Relaxed structures: GeSb4Te7

Shear strain was applied to GeSb4Te7 between [11-20] and [0001]. The strain is the decrease of the right angle between them, in hundredths of a radian. Indices refer to the conventional cell of the ordered crystal (P-3m1). Only the atoms relaxed in the strained cells.

GeSb4Te7 (P-3m1), +2.25% shear strain between [11-20] and [0001], relaxed in rev-vdW-DF2 (VASP):
{"group": "P-1", "cell": {"a": 4.305, "b": 4.305, "c": 23.654, "alpha": 90.64, "beta": 90.64, "gamma": 120.0}, "sites": [["Ge", "1b", 0, 0, 0.5], ["Sb", "2i", 0.3218, 0.6567, 0.3442], ["Sb", "2i", 0.3396, 0.6721, 0.0839], ["Te", "1a", 0, 0, 0], ["Te", "2i", 0.0172, 0.0157, 0.7285], ["Te", "2i", 0.3207, 0.655, 0.8431], ["Te", "2i", 0.3377, 0.6705, 0.5712]]}

GeSb4Te7 (P-3m1), +4.5% shear strain between [11-20] and [0001], relaxed in rev-vdW-DF2 (VASP):
{"group": "P-1", "cell": {"a": 4.305, "b": 4.305, "c": 23.658, "alpha": 91.29, "beta": 91.29, "gamma": 119.99}, "sites": [["Ge", "1b", 0, 0, 0.5], ["Sb", "2i", 0.3066, 0.6461, 0.3449], ["Sb", "2i", 0.348, 0.6779, 0.0835], ["Te", "1a", 0, 0, 0], ["Te", "2i", 0.0385, 0.0321, 0.7278], ["Te", "2i", 0.3055, 0.6428, 0.8436], ["Te", "2i", 0.3437, 0.6746, 0.5709]]}

GeSb4Te7 (P-3m1), +6.75% shear strain between [11-20] and [0001], relaxed in rev-vdW-DF2 (VASP):
{"group": "P-1", "cell": {"a": 4.305, "b": 4.305, "c": 23.665, "alpha": 91.93, "beta": 91.93, "gamma": 119.97}, "sites": [["Ge", "1b", 0, 0, 0.5], ["Sb", "2i", 0.2862, 0.6337, 0.3458], ["Sb", "2i", 0.3594, 0.685, 0.083], ["Te", "1a", 0, 0, 0], ["Te", "2i", 0.0657, 0.0512, 0.7266], ["Te", "2i", 0.2866, 0.6289, 0.8443], ["Te", "2i", 0.3518, 0.6798, 0.5705]]}
